Tetragonal CoAgZn2 from first principles

CoAgZn2 was modelled from CoCuZn2 (P4/mmm; itself made from NiZn by substitution) by replacing Cu by Ag.

VASP relaxed the cell in PBE, with PBE PAW potentials (Co, Zn, Ag), a 500 eV cutoff, Gaussian smearing of 0.1 eV. A copy was also relaxed with the machine-learned potential PET-OMat-S.

Computing times, on virtual CPUs of a shared server
Method | k-points | One run
PBE (VASP) | 14×14×7 | 68 s on 1 CPU
TPSS (VASP) | 14×14×7 | 5.7 min on 2 CPUs
PET-OMat-S | n/a | under 1 s on 1 CPU
One run is the wall time to compute the 4-atom cell from scratch, at fixed geometry with those k-points, plus any analysis of its bands, orbitals and charges, which differs between methods.

The density of states is a broadened average over interpolated bands, and can be 20% or more from the value at the Fermi level itself. The orbitals' densities at the program's own Fermi level add up to more than the PBE density of states. Two such values in three are over 10% too low, and some by half. The properties listed below are for a state with no moment on Co. The Fermi velocity is from interpolated bands, which at times puts it 10 to 20% too low.

{"space_group": "P4/mmm (No. 123)", "abc_angstrom": [2.872, 2.872, 6.784], "angles": [90, 90, 90], "sites": [["Co", "1b", 0, 0, 0.5], ["Ag", "1a", 0, 0, 0], ["Zn", "2h", 0.5, 0.5, 0.2866]]}

Property | PBE | PET-OMat-S
Formation energy (eV/atom) | −0.015 | −0.028
Volume per atom (Å³) | 13.99 | 14.01
Bulk modulus (GPa) | n/a | 109
Density of states at E_F (states/eV per atom) | 0.51 | n/a
Mean Fermi velocity (10⁵ m/s) | 4.8 | n/a

It has no band gap in PBE, and the states at the Fermi level are mainly Co d.

At 0 K, PET-OMat-S finds no imaginary vibration in a supercell of 16 atoms.